Relaxed structures: YCo2AlC

In YCo2AlC, one Co atom in 12 was replaced by Cu or Rh. All runs used one cell of 30 atoms, in which the atoms and the lattice relaxed.

YCo2AlC (Cmcm), relaxed in HSE06:
{"group": "Cmcm", "cell": {"a": 3.784, "b": 10.48, "c": 6.751}, "sites": [["Al", "4c", 0, 0.2754, 0.25], ["C", "4a", 0, 0, 0], ["Co", "8f", 0, 0.1597, 0.5577], ["Y", "4c", 0, 0.4453, 0.75]]}

Cu substituting for Co in YCo2AlC (Cmcm), 1 in 12, relaxed in r2SCAN:
30
Lattice="5.7011 5.2947 0.0159 5.7008 -5.2944 -0.0165 3.801 -0.0206 -6.7951" pbc="T T T"
C 3.804 -0.015 -6.79
C 7.596 -0.021 -6.784
Co 9.495 -3.62 -6.415
Co 7.605 1.666 -6.392
Cu 11.405 1.729 -6.386
Al 7.64 -2.891 -5.056
Y 5.702 -0.585 -5.089
Y 9.505 -0.573 -5.102
Y 13.298 -0.573 -5.103
Al 5.7 2.367 -5.085
Al 9.464 2.402 -5.049
Co 9.519 -3.61 -3.794
Co 7.584 1.67 -3.782
Co 11.403 1.688 -3.79
C 3.806 -0.006 -3.395
C 7.598 -0.015 -3.384
C 11.4 -0.011 -3.423
Co 3.806 -1.693 -3
Co 7.611 -1.701 -2.975
Co 5.686 3.597 -3.001
Al 7.596 2.936 -1.76
Al 5.684 -2.407 -1.712
Al 9.524 -2.41 -1.695
Y 1.901 0.571 -1.706
Y 5.696 0.551 -1.697
Y 9.507 0.552 -1.71
Co 3.787 -1.688 -0.4
Co 7.6 -1.749 -0.419
Co 5.718 3.613 -0.389
C 7.604 -0.09 -0.05

Cu substituting for Co in YCo2AlC (Cmcm), 1 in 12, relaxed in PBEsol:
30
Lattice="5.658 5.2704 0.0148 5.6578 -5.2702 -0.0153 3.7722 -0.0192 -6.7619" pbc="T T T"
C 3.776 -0.013 -6.756
C 7.538 -0.021 -6.751
Co 9.422 -3.595 -6.379
Co 7.549 1.666 -6.358
Cu 11.319 1.725 -6.357
Y 5.659 -0.569 -5.064
Y 9.434 -0.558 -5.078
Y 13.197 -0.558 -5.08
Al 5.657 2.367 -5.062
Al 7.578 -2.868 -5.033
Al 9.396 2.401 -5.027
Co 9.445 -3.585 -3.776
Co 7.528 1.669 -3.767
Co 11.317 1.688 -3.772
C 3.776 -0.006 -3.379
C 7.541 -0.016 -3.367
C 11.315 -0.01 -3.405
Co 3.778 -1.692 -2.984
Co 7.554 -1.7 -2.958
Co 5.642 3.573 -2.986
Al 5.641 -2.404 -1.701
Al 9.451 -2.406 -1.684
Y 5.651 0.537 -1.69
Y 9.437 0.538 -1.703
Y 1.886 0.558 -1.698
Al 7.539 2.912 -1.747
Co 3.759 -1.689 -0.398
Co 7.542 -1.746 -0.417
Co 5.675 3.588 -0.388
C 7.546 -0.081 -0.05

Cu substituting for Co in YCo2AlC (Cmcm), 1 in 12, relaxed in HSE06:
30
Lattice="5.6647 5.2768 0.0252 5.6637 -5.2758 -0.0267 3.7771 -0.0329 -6.7767" pbc="T T T"
C 9.445 -5.298 -6.794
C 7.545 -0.029 -6.756
Co 9.432 -3.621 -6.426
Co 7.558 1.647 -6.39
Cu 11.333 1.703 -6.367
Y 5.665 -0.596 -5.069
Y 9.443 -0.581 -5.088
Y 13.214 -0.58 -5.09
Al 5.664 2.34 -5.063
Al 7.608 -2.892 -5.032
Al 9.387 2.382 -5.017
Co 9.468 -3.607 -3.774
Co 11.33 1.681 -3.767
Co 7.526 1.649 -3.749
C 3.78 -0.012 -3.39
C 7.548 -0.027 -3.379
C 11.329 -0.011 -3.431
Co 3.782 -1.683 -3.002
Co 7.563 -1.696 -2.962
Co 5.647 3.594 -2.998
Al 7.546 2.943 -1.768
Al 5.634 -2.394 -1.715
Al 9.477 -2.397 -1.697
Y 5.658 0.547 -1.687
Y 9.447 0.549 -1.706
Y 1.888 0.572 -1.706
Co 7.551 -1.767 -0.427
Co 3.753 -1.666 -0.395
Co 5.692 3.615 -0.378
C 7.557 -0.136 -0.063

Rh substituting for Co in YCo2AlC (Cmcm), 1 in 12, relaxed in r2SCAN:
30
Lattice="5.7201 5.2991 0.0194 5.72 -5.299 -0.0196 3.8135 -0.025 -6.8113" pbc="T T T"
C 9.527 -5.318 -6.828
Co 9.532 -3.633 -6.414
Co 7.629 1.672 -6.404
Rh 11.44 1.697 -6.421
Al 7.654 -2.904 -5.085
Y 5.721 -0.574 -5.107
Y 9.524 -0.588 -5.108
Y 13.354 -0.587 -5.091
Al 5.72 2.377 -5.089
Al 9.507 2.394 -5.063
Co 9.542 -3.614 -3.814
Co 7.616 1.663 -3.811
Co 11.442 1.7 -3.758
C 3.816 -0.004 -3.403
C 7.626 -0.024 -3.404
C 11.438 0 -3.411
Co 3.829 -1.691 -3.004
Co 7.627 -1.711 -2.996
Co 5.705 3.608 -2.999
Al 7.623 2.927 -1.768
Al 5.709 -2.405 -1.693
Al 9.547 -2.409 -1.716
Y 1.905 0.573 -1.699
Y 5.714 0.553 -1.726
Y 9.541 0.553 -1.724
Co 7.633 -1.766 -0.421
Co 3.805 -1.672 -0.414
Co 5.722 3.624 -0.396
C 7.63 -0.114 -0.018
C 3.816 0.011 -0.001

Rh substituting for Co in YCo2AlC (Cmcm), 1 in 12, relaxed in PBEsol:
30
Lattice="5.6779 5.2742 0.0199 5.6778 -5.2741 -0.0201 3.7854 -0.0256 -6.7785" pbc="T T T"
C 9.457 -5.295 -6.796
Co 9.461 -3.612 -6.38
Co 7.573 1.669 -6.37
Rh 11.356 1.692 -6.39
Al 7.598 -2.88 -5.06
Y 5.679 -0.561 -5.083
Y 9.454 -0.574 -5.084
Y 13.256 -0.572 -5.067
Al 5.677 2.376 -5.064
Al 9.437 2.393 -5.038
Co 9.472 -3.589 -3.797
Co 7.56 1.66 -3.796
Co 11.358 1.702 -3.743
C 3.788 -0.003 -3.386
C 7.57 -0.026 -3.388
C 11.354 0.003 -3.395
Co 3.804 -1.69 -2.988
Co 7.569 -1.711 -2.977
Co 5.661 3.586 -2.984
Al 7.567 2.906 -1.763
Al 5.666 -2.403 -1.682
Al 9.478 -2.408 -1.707
Y 5.673 0.539 -1.717
Y 9.471 0.539 -1.716
Y 1.891 0.559 -1.691
Co 7.578 -1.767 -0.421
Co 3.774 -1.674 -0.413
Co 5.682 3.597 -0.395
C 7.575 -0.11 -0.018
C 3.788 0.01 -0.001

Rh substituting for Co in YCo2AlC (Cmcm), 1 in 12, relaxed in HSE06:
30
Lattice="5.677 5.2729 0.0212 5.677 -5.2729 -0.021 3.7846 -0.027 -6.7964" pbc="T T T"
C 9.455 -5.292 -6.816
Co 9.459 -3.619 -6.417
Co 7.573 1.656 -6.406
Rh 11.354 1.678 -6.408
Al 7.603 -2.902 -5.072
Y 5.678 -0.58 -5.095
Y 9.454 -0.591 -5.094
Y 13.252 -0.589 -5.078
Al 5.677 2.352 -5.08
Al 9.428 2.369 -5.048
Co 9.474 -3.603 -3.795
Co 7.555 1.652 -3.785
Co 11.355 1.685 -3.741
C 3.786 -0.006 -3.394
C 7.569 -0.026 -3.4
C 11.353 0 -3.404
Co 3.797 -1.681 -3.01
Co 7.571 -1.699 -3.002
Co 5.663 3.594 -3.003
Al 7.564 2.924 -1.76
Al 5.665 -2.381 -1.694
Al 9.478 -2.385 -1.713
Y 1.892 0.578 -1.694
Y 5.672 0.555 -1.722
Y 9.468 0.556 -1.72
Co 7.575 -1.755 -0.412
Co 3.776 -1.657 -0.402
Co 5.68 3.613 -0.381
C 7.573 -0.121 -0.019
C 3.788 0.01 0
